TaNb7N8 (Fmm2)

The starting structure is that of NbN (P-6m2), with 1/8 of the Nb replaced by Ta in one ordered arrangement.

VASP relaxed the cell in PBEsol, with PBE PAW potentials (N, Nb_sv, Ta_pv), a 520 eV cutoff, Gaussian smearing of 0.1 eV. A copy was also relaxed with the machine-learned potential PET-MAD-S 1.6.

Computing times, on virtual CPUs of a shared server
Method | k-points | One run
PBEsol (VASP) | 7×7×7 | 3.4 min on 6 CPUs
PET-MAD-S 1.6 | n/a | under 1 s on 1 CPU
One run is the wall time to compute the 16-atom cell from scratch, at fixed geometry with those k-points, plus any analysis of its bands, orbitals and charges, which differs between methods.

The density of states is a broadened average over interpolated bands, and can be 20% or more from the value at the Fermi level itself. A review of the runs doubts the density of states, as the average over energy may be far from the value at the Fermi level itself, and can even change the other way.

data_TaNb7N8
_symmetry_space_group_name_H-M 'Fmm2'
_symmetry_Int_Tables_number 42
_cell_length_a 5.866
_cell_length_b 11.431
_cell_length_c 10.159
_cell_angle_alpha 90
_cell_angle_beta 90
_cell_angle_gamma 90
loop_
_atom_site_label
_atom_site_fract_x
_atom_site_fract_y
_atom_site_fract_z
N1 0.2485 0.1247 0.2912
N2 0 0.3749 0.0416
N3 0 0.1249 0.0426
Nb1 0 0 0.708
Nb2 0 0.2505 0.2083
Nb3 0.2494 0 0.4585
Nb4 0.25 0.25 0.4584
Ta1 0 0 0.2083

Method | Formation energy (eV/atom) | Volume per atom (Å³) | Bulk modulus (GPa) | Density of states within 0.4 eV of E_F (states/eV per atom)
PBEsol | −1.377 | 10.64 | n/a | 0.12
PET-MAD-S 1.6 | −1.369 | 10.93 | 264 | n/a

It has no band gap in PBEsol, and the states at the Fermi level are mainly Nb d.

At 0 K, PET-MAD-S 1.6 finds no imaginary vibration in a supercell of 64 atoms.